Computed properties of MgZn5O6 (C2)

The starting structure is that of ZnO (F-43m), with 1/6 of the Zn replaced by Mg in one ordered arrangement.

Method
PBEsol: plane-wave DFT (VASP), gave the structure
MACE-MPA-0: machine-learned potential, relaxed for itself

Computing times, on virtual CPUs of a shared server
Method | k-points | One run
PBEsol (VASP) | 6×6×4 | 5.7 min on 1 CPU
MACE-MPA-0 | n/a | under 1 s on 1 CPU
One run is the wall time to compute the 12-atom cell from scratch, at fixed geometry with those k-points, plus any analysis of its bands, orbitals and charges, which differs between methods.

Properties
Property | PBEsol | MACE-MPA-0
Band gap (eV) | 1.00 | n/a
Formation energy (eV/atom) | −1.687 | −1.768
Volume per atom (Å³) | 11.84 | 12.37
Bulk modulus (GPa) | 141 | 127
Harmonic-mean electron mass (m_e) | 0.176 | n/a
Harmonic-mean hole mass (m_e) | 0.52 | n/a
Shear modulus (GPa) | 41 | 42
Highest TO phonon at Γ (cm⁻¹) | 550 | 518

In PBEsol the gap is direct; the valence edge is mainly O p and Zn d; the conduction edge is mainly Zn s and O s.

Experiment
A sample of this composition has been made, with a cell that fits P63mc (Farmer et al., 2023).

Stability
At 0 K, PBEsol finds no imaginary vibration at the zone centre.

Structure
data_MgZn5O6
_symmetry_space_group_name_H-M 'C2'
_symmetry_Int_Tables_number 5
_cell_length_a 10.194
_cell_length_b 4.559
_cell_length_c 6.447
_cell_angle_alpha 90
_cell_angle_beta 108.44
_cell_angle_gamma 90
loop_
_atom_site_label
_atom_site_fract_x
_atom_site_fract_y
_atom_site_fract_z
O1 0.1664 0.2496 0.0833
O2 0.4997 0.2508 0.2514
O3 0.1661 0.2497 0.5828
Mg1 0 0.0008 0.5
Zn1 0 0.9963 0
Zn2 0.3332 0.9996 0.1666
Zn3 0.1667 0.5018 0.3331

Mg has 4 O at 1.97 Å; Zn has 4 O at 1.97 to 1.98 Å.